LaSc2S3 (Immm)

This crystal was derived from LaS (Fm-3m) by replacing 66.7% of the La by Sc in an ordered pattern.

Method
PBEsol: plane-wave DFT (VASP), gave the structure
SevenNet-l3i5: machine-learned potential, relaxed for itself

Computing times, on virtual CPUs of a shared server
Method | k-points | One run
PBEsol (VASP) | 9×9×9 | 3 min on 1 CPU
SCAN (VASP) | 9×9×9 | 3.8 min on 2 CPUs
SevenNet-l3i5 | n/a | under 1 s on 1 CPU
One run is the wall time to compute the 6-atom cell from scratch, at fixed geometry with those k-points, plus any analysis of its bands, orbitals and charges, which differs between methods.

The formation energy's elemental references include the S8 molecule. The plasma energy is the unscreened one, from the bands' slopes on the Fermi surface, which was sampled on a fine grid of its own, and not on the k-mesh. It is not the plasmon's energy, which is shifted by transitions between bands. Among metals that have been measured, Drude fits to optical data mostly come within 10% of such values for simple and noble metals. They are up to about 40% lower for transition metals and their compounds, and lower still for strongly correlated ones. The mean over directions is a root mean square. The product ρλ of resistivity and mean free path follows from the Fermi surface alone, which was sampled on a fine grid of its own, and not on the k-mesh. It assumes one mean free path λ for all electrons, and gives neither ρ nor λ by itself. The smaller it is, the less resistivity a thin film's or wire's surfaces add. As a guide to real films it is rough: among metals that have been measured, fits to resistivity against thickness match it for some, and are larger for most, at times tenfold. The mean over directions is a harmonic one.

Structure
The crystal is orthorhombic, Immm (No. 71), with a = 3.754 Å, b = 5.472 Å, c = 11.470 Å. Its sites are S 4j (0, 1/2, 0.1866), 2b (1/2, 0, 0); Sc 4i (0, 0, 0.1593); La 2c (0, 0, 1/2).

Properties
Property | Method and value
Formation energy (eV/atom) | PBEsol gives −1.998, SevenNet-l3i5 gives −1.946
Volume per atom (Å³) | PBEsol gives 19.63, SevenNet-l3i5 gives 20.28
Drude plasma energy (mean over directions), in eV | PBEsol gives 5.40
Resistivity times mean free path, ρλ (mean over directions), in 10⁻¹⁶ Ω m² | PBEsol gives 11.0

It has no band gap in PBEsol, and the states at the Fermi level are mainly Sc d.

Stability
At 0 K, SevenNet-l3i5 finds no imaginary vibration in a supercell of 48 atoms. Its PBEsol energy of mixing from LaS and ScS in the Fm-3m structure is +81 meV/atom.